Relaxed structures: Ta2W3

Films of Ta2W3 were cut with (001), (110) or (101) faces. Each has the bulk's composition, and bare surfaces. Indices refer to the conventional cell of the ordered crystal (P4/mmm). On the cubic axes of the simpler crystal in which Ta and W aren't told apart, (001) is of the type {100}, (110) is of the type {110} and (101) is of the type {510}. The in-plane lattice was held at the bulk's, and all atoms relaxed.

The (001) surface of Ta2W3 (P4/mmm), 8.0 Å film, relaxed in r2SCAN:
5
Lattice="3.213 0 0 0 3.213 0 0 0 19.4555" pbc="T T F"
W 1.607 1.607 6.696
Ta 0 0 8.098
W 1.607 1.607 9.728
Ta 0 0 11.358
W 1.607 1.607 12.759

The (001) surface of Ta2W3 (P4/mmm), 8.0 Å film, relaxed in PBEsol:
5
Lattice="3.1946 0 0 0 3.1946 0 0 0 19.4555" pbc="T T F"
W 1.597 1.597 6.697
Ta 0 0 8.103
W 1.597 1.597 9.728
Ta 0 0 11.352
W 1.597 1.597 12.759

The (110) surface of Ta2W3 (P4/mmm), 9.0 Å film, relaxed in r2SCAN:
40
Lattice="16.0901 0 0 0 4.5439 0 0 0 19.7747" pbc="T T F"
W 4.794 0 6.528
W 8.045 0 6.519
W 11.296 0 6.528
Ta 3.184 2.272 6.503
Ta 6.419 2.272 6.518
Ta 9.671 2.272 6.518
Ta 12.906 2.272 6.503
W 1.531 0 6.576
W 14.559 0 6.576
W 0 2.272 6.617
Ta 3.205 0 8.743
Ta 6.429 0 8.74
Ta 9.662 0 8.74
Ta 12.885 0 8.743
W 4.805 2.272 8.737
W 8.045 2.272 8.739
W 11.285 2.272 8.737
W 0 0 8.759
W 1.57 2.272 8.752
W 14.52 2.272 8.752
W 1.57 0 11.022
W 4.805 0 11.037
W 8.045 0 11.036
W 11.285 0 11.037
W 14.52 0 11.022
W 0 2.272 11.016
Ta 3.205 2.272 11.032
Ta 6.429 2.272 11.035
Ta 9.662 2.272 11.035
Ta 12.885 2.272 11.032
W 0 0 13.158
W 1.531 2.272 13.199
W 4.794 2.272 13.247
W 11.296 2.272 13.247
W 14.559 2.272 13.199
Ta 3.184 0 13.272
Ta 6.419 0 13.257
Ta 9.671 0 13.257
Ta 12.906 0 13.272
W 8.045 2.272 13.256

The (110) surface of Ta2W3 (P4/mmm), 9.0 Å film, relaxed in PBEsol:
40
Lattice="16.0106 0 0 0 4.5178 0 0 0 19.7747" pbc="T T F"
W 4.775 0 6.549
W 8.005 0 6.542
W 11.236 0 6.549
Ta 3.17 2.259 6.521
Ta 6.392 2.259 6.531
Ta 9.619 2.259 6.531
Ta 12.84 2.259 6.521
W 1.528 0 6.595
W 14.483 0 6.595
W 0 2.259 6.633
Ta 3.191 0 8.749
Ta 6.397 0 8.745
Ta 9.613 0 8.745
Ta 12.82 0 8.749
W 4.784 2.259 8.744
W 8.005 2.259 8.745
W 11.227 2.259 8.744
W 0 0 8.767
W 1.568 2.259 8.76
W 14.443 2.259 8.76
W 1.568 0 11.015
W 4.784 0 11.031
W 8.005 0 11.029
W 11.227 0 11.031
W 14.443 0 11.015
W 0 2.259 11.008
Ta 3.191 2.259 11.026
Ta 6.397 2.259 11.029
Ta 9.613 2.259 11.029
Ta 12.82 2.259 11.026
W 0 0 13.141
Ta 6.392 0 13.244
Ta 9.619 0 13.244
W 1.528 2.259 13.18
W 4.775 2.259 13.225
W 8.005 2.259 13.233
W 11.236 2.259 13.225
W 14.483 2.259 13.18
Ta 3.17 0 13.253
Ta 12.84 0 13.253

The (101) surface of Ta2W3 (P4/mmm), 12.5 Å film, relaxed in r2SCAN:
40
Lattice="16.4078 0 0 0 3.213 0 0 0 24.9207" pbc="T T F"
Ta 9.374 0 6.596
W 1.054 1.607 6.688
Ta 12.608 0 7.283
W 4.54 1.607 7.301
W 7.602 1.607 7.677
W 15.814 0 7.785
Ta 2.519 0 8.321
W 10.731 1.607 8.338
Ta 5.724 0 8.977
W 13.918 1.607 8.997
Ta 8.866 0 9.644
W 0.574 1.607 9.632
W 3.768 1.607 10.222
Ta 12.002 0 10.281
W 15.135 0 10.909
W 6.962 1.607 10.899
Ta 1.876 0 11.509
W 10.12 1.607 11.55
Ta 5.049 0 12.119
W 13.31 1.607 12.163
Ta 8.219 0 12.802
W 16.366 1.607 12.758
Ta 11.392 0 13.412
W 3.147 1.607 13.371
W 14.54 0 14.012
W 6.306 1.607 14.022
Ta 1.265 0 14.64
W 9.499 1.607 14.699
Ta 4.402 0 15.277
W 12.693 1.607 15.289
Ta 7.543 0 15.944
W 15.758 1.607 15.923
Ta 10.749 0 16.599
W 2.537 1.607 16.583
W 13.862 0 17.136
W 5.666 1.607 17.243
Ta 0.659 0 17.637
W 8.727 1.607 17.619
W 12.214 1.607 18.233
Ta 3.893 0 18.325

The (101) surface of Ta2W3 (P4/mmm), 12.5 Å film, relaxed in PBEsol:
40
Lattice="16.3262 0 0 0 3.1946 0 0 0 24.9207" pbc="T T F"
Ta 9.342 0 6.636
W 1.066 1.597 6.721
Ta 12.558 0 7.293
W 4.481 1.597 7.32
W 7.569 1.597 7.714
W 15.727 0 7.805
Ta 2.505 0 8.354
W 10.682 1.597 8.368
Ta 5.692 0 8.989
W 13.851 1.597 9.016
W 0.574 1.597 9.648
Ta 8.822 0 9.655
W 3.753 1.597 10.24
Ta 11.945 0 10.289
W 15.058 0 10.917
W 6.922 1.597 10.905
Ta 1.866 0 11.517
W 10.068 1.597 11.555
Ta 5.025 0 12.125
W 13.239 1.597 12.165
Ta 8.176 0 12.796
W 16.289 1.597 12.756
Ta 11.336 0 13.403
W 3.134 1.597 13.365
W 14.47 0 14.004
W 6.28 1.597 14.016
Ta 1.257 0 14.632
W 9.449 1.597 14.68
Ta 4.379 0 15.265
W 12.628 1.597 15.273
Ta 7.509 0 15.932
W 15.677 1.597 15.905
Ta 10.697 0 16.566
W 2.52 1.597 16.553
W 13.8 0 17.115
W 5.632 1.597 17.207
Ta 0.644 0 17.628
W 8.72 1.597 17.601
W 12.136 1.597 18.2
Ta 3.859 0 18.285
